Relaxed structures: TaNb2Ni2Al7

Biaxial strain was applied to TaNb2Ni2Al7 in the (100) plane. Positive strain is tensile. Indices refer to the conventional cell of the ordered crystal (Cm). The atoms and the rest of the lattice relaxed, so that the only stress is the imposed one.

TaNb2Ni2Al7 (Cm), relaxed in PBEsol (GPAW):
{"group": "Cm", "cell": {"a": 13.508, "b": 5.386, "c": 4.933, "beta": 94.13}, "sites": [["Al", "2a", 0.0001, 0.5, 0.0062], ["Al", "2a", 0.1538, 0, 0.3674], ["Al", "2a", 0.3468, 0.5, 0.6314], ["Al", "4b", 0.1662, 0.2521, 0.8378], ["Al", "4b", 0.3331, 0.2481, 0.1587], ["Nb", "2a", 0.0003, 0, 0.0019], ["Nb", "2a", 0.1646, 0.5, 0.3433], ["Ni", "4b", 0.4991, 0.2468, 0.5015], ["Ta", "2a", 0.3376, 0, 0.6537]]}

TaNb2Ni2Al7 (Cm), -1% biaxial strain in the (100) plane, relaxed in r2SCAN (VASP):
{"group": "Cm", "cell": {"a": 13.607, "b": 5.341, "c": 4.886, "beta": 93.97}, "sites": [["Al", "2a", 0.0002, 0.5, 0.0038], ["Al", "2a", 0.1542, 0, 0.3674], ["Al", "2a", 0.3461, 0.5, 0.6323], ["Al", "4b", 0.167, 0.2521, 0.8395], ["Al", "4b", 0.3329, 0.2478, 0.1579], ["Nb", "2a", 0.0004, 0, 0.0014], ["Nb", "2a", 0.165, 0.5, 0.3434], ["Ni", "4b", 0.4989, 0.2481, 0.5014], ["Ta", "2a", 0.3367, 0, 0.6539]]}

TaNb2Ni2Al7 (Cm), -1% biaxial strain in the (100) plane, relaxed in PBEsol (GPAW):
{"group": "Cm", "cell": {"a": 13.582, "b": 5.333, "c": 4.884, "beta": 94.1}, "sites": [["Al", "2a", 0.0002, 0.5, 0.0049], ["Al", "2a", 0.154, 0, 0.3664], ["Al", "2a", 0.3464, 0.5, 0.6327], ["Al", "4b", 0.1664, 0.2521, 0.8389], ["Al", "4b", 0.3331, 0.2481, 0.158], ["Nb", "2a", 0.0003, 0, 0.0017], ["Nb", "2a", 0.165, 0.5, 0.3435], ["Ni", "4b", 0.4991, 0.2476, 0.5016], ["Ta", "2a", 0.3369, 0, 0.6537]]}

TaNb2Ni2Al7 (Cm), +1% biaxial strain in the (100) plane, relaxed in r2SCAN (VASP):
{"group": "Cm", "cell": {"a": 13.464, "b": 5.449, "c": 4.985, "beta": 94.08}, "sites": [["Al", "2a", 0.0001, 0.5, 0.0047], ["Al", "2a", 0.1535, 0, 0.3699], ["Al", "2a", 0.3468, 0.5, 0.6299], ["Al", "4b", 0.1666, 0.2522, 0.8375], ["Al", "4b", 0.3333, 0.2478, 0.1598], ["Nb", "2a", 0.0004, 0, 0.0011], ["Nb", "2a", 0.1641, 0.5, 0.3428], ["Ni", "4b", 0.4988, 0.246, 0.5013], ["Ta", "2a", 0.3378, 0, 0.6544]]}

TaNb2Ni2Al7 (Cm), +1% biaxial strain in the (100) plane, relaxed in PBEsol (GPAW):
{"group": "Cm", "cell": {"a": 13.433, "b": 5.44, "c": 4.982, "beta": 94.17}, "sites": [["Al", "2a", 0.0002, 0.5, 0.0056], ["Al", "2a", 0.1533, 0, 0.3687], ["Al", "2a", 0.3471, 0.5, 0.6305], ["Al", "4b", 0.1662, 0.2521, 0.8369], ["Al", "4b", 0.3334, 0.2482, 0.16], ["Nb", "2a", 0.0003, 0, 0.0013], ["Nb", "2a", 0.164, 0.5, 0.3432], ["Ni", "4b", 0.499, 0.2455, 0.5014], ["Ta", "2a", 0.3381, 0, 0.654]]}

TaNb2Ni2Al7 (Cm), +2% biaxial strain in the (100) plane, relaxed in r2SCAN (VASP):
{"group": "Cm", "cell": {"a": 13.39, "b": 5.503, "c": 5.034, "beta": 94.12}, "sites": [["Al", "2a", 0.0001, 0.5, 0.0049], ["Al", "2a", 0.153, 0, 0.3714], ["Al", "2a", 0.3472, 0.5, 0.6286], ["Al", "4b", 0.1665, 0.2522, 0.8365], ["Al", "4b", 0.3334, 0.2479, 0.1608], ["Nb", "2a", 0.0004, 0, 0.0007], ["Nb", "2a", 0.1636, 0.5, 0.3425], ["Ni", "4b", 0.4987, 0.2444, 0.5013], ["Ta", "2a", 0.3383, 0, 0.6546]]}

TaNb2Ni2Al7 (Cm), +2% biaxial strain in the (100) plane, relaxed in PBEsol (GPAW):
{"group": "Cm", "cell": {"a": 13.358, "b": 5.494, "c": 5.032, "beta": 94.2}, "sites": [["Al", "2a", 0.0001, 0.5, 0.0056], ["Al", "2a", 0.1529, 0, 0.37], ["Al", "2a", 0.3474, 0.5, 0.6294], ["Al", "4b", 0.1661, 0.252, 0.8359], ["Al", "4b", 0.3336, 0.2482, 0.1611], ["Nb", "2a", 0.0003, 0, 0.0009], ["Nb", "2a", 0.1635, 0.5, 0.3432], ["Ni", "4b", 0.499, 0.244, 0.5014], ["Ta", "2a", 0.3386, 0, 0.6542]]}

TaNb2Ni2Al7 (Cm), +2% biaxial strain in the (100) plane, other dimensions held, relaxed in r2SCAN (VASP):
{"group": "Cm", "cell": {"a": 13.539, "b": 5.503, "c": 5.034, "beta": 94.12}, "sites": [["Al", "2a", 0.0001, 0.5, 0.0049], ["Al", "2a", 0.1527, 0, 0.3723], ["Al", "2a", 0.3476, 0.5, 0.6277], ["Al", "4b", 0.1666, 0.2524, 0.8374], ["Al", "4b", 0.3334, 0.2477, 0.1598], ["Nb", "2a", 0.0005, 0, 0.0011], ["Nb", "2a", 0.164, 0.5, 0.3427], ["Ni", "4b", 0.4986, 0.2449, 0.5014], ["Ta", "2a", 0.3381, 0, 0.6542]]}

TaNb2Ni2Al7 (Cm), +2% biaxial strain in the (100) plane, other dimensions held, relaxed in PBEsol (GPAW):
{"group": "Cm", "cell": {"a": 13.509, "b": 5.494, "c": 5.032, "beta": 94.22}, "sites": [["Al", "2a", 0.0002, 0.5, 0.0054], ["Al", "2a", 0.1525, 0, 0.3708], ["Al", "2a", 0.3478, 0.5, 0.6286], ["Al", "4b", 0.1661, 0.2522, 0.8368], ["Al", "4b", 0.3336, 0.248, 0.1601], ["Nb", "2a", 0.0004, 0, 0.0012], ["Nb", "2a", 0.1638, 0.5, 0.3433], ["Ni", "4b", 0.4988, 0.2443, 0.5015], ["Ta", "2a", 0.3384, 0, 0.6538]]}
